Relaxed structures: GeSi4

In GeSi4, one Si atom in 24 (site 2 of 4) was replaced by B or Mg. All runs used one cell of 30 atoms, in which the atoms and the lattice relaxed.

GeSi4 (C2/m), relaxed in PBEsol (GPAW):
{"group": "C2/m", "cell": {"a": 6.719, "b": 3.879, "c": 15.991, "beta": 98.05}, "sites": [["Ge", "4i", 0.2254, 0.5, 0.1762], ["Si", "4i", 0.0248, 0.5, 0.5744], ["Si", "4i", 0.0761, 0, 0.2284], ["Si", "4i", 0.1256, 0, 0.3769], ["Si", "4i", 0.1747, 0.5, 0.0241]]}

B substituting for Si (site 2 of 4) in GeSi4 (C2/m), 1 in 24, relaxed in PBEsol (GPAW):
30
Lattice="-5.7606 -3.3259 -0.0002 0.0004 6.6511 0.0001 1.9198 1.1084 -15.6992" pbc="T T T"
Si -3.84 0.01 -15.382
Si -0.01 -0.006 -15.372
Si -1.911 3.32 -15.382
Ge -3.841 0.009 -12.975
Ge -0.009 -0.005 -12.961
Ge -1.912 3.32 -12.975
Si -3.836 -2.215 -12.12
Si -1.925 1.111 -12.096
Si 0 4.429 -12.096
Si -3.832 -2.212 -9.766
Si -1.929 1.113 -9.749
Si 0 4.424 -9.749
Si -1.909 -1.102 -8.963
Si -3.854 2.227 -8.963
Si 0.002 2.199 -8.963
Si -1.882 -1.086 -6.605
Si -3.881 2.241 -6.606
Si 0.001 2.169 -6.606
Si -3.841 0 -5.887
Si -1.92 3.324 -5.887
Si -0.001 -0.001 -5.642
B 0.001 0.001 -3.597
Si -3.84 0.001 -3.549
Si -1.919 3.325 -3.549
Ge -4.035 -2.33 -2.884
Ge -1.726 0.995 -2.883
Ge -0.001 4.659 -2.883
Si -3.855 -2.226 -0.468
Si -1.903 1.097 -0.467
Si -0.001 4.454 -0.467

Mg substituting for Si (site 2 of 4) in GeSi4 (C2/m), 1 in 24, relaxed in PBEsol (GPAW):
30
Lattice="-5.8191 -3.3596 0.0068 -0.003 6.7246 -0.0034 1.9537 1.1279 -16.0585" pbc="T T T"
Si -3.871 -0.005 -15.598
Si 0.025 0.015 -15.632
Si -1.943 3.375 -15.602
Ge -3.87 -0.001 -13.184
Ge 0.018 0.011 -13.226
Ge -1.939 3.374 -13.187
Si -3.878 -2.239 -12.352
Si -1.917 1.122 -12.382
Si 0.01 4.503 -12.385
Si -3.891 -2.246 -10.003
Si -1.913 1.115 -10.028
Si 0.006 4.511 -10.031
Si -1.955 -1.129 -9.252
Si -3.843 2.228 -9.257
Si 0.005 2.282 -9.26
Si -1.957 -1.13 -6.887
Si -3.846 2.229 -6.895
Si 0.005 2.279 -6.899
Si 0.014 0.008 -6.362
Si -3.873 0.006 -6.045
Si -1.935 3.367 -6.048
Mg -0.003 -0.002 -3.866
Si -3.88 0.002 -3.65
Si -1.941 3.363 -3.654
Ge -3.818 -2.204 -2.713
Ge -1.99 1.156 -2.718
Ge 0.003 4.423 -2.722
Si -3.871 -2.235 -0.318
Si -1.964 1.135 -0.325
Si -0.002 4.456 -0.329
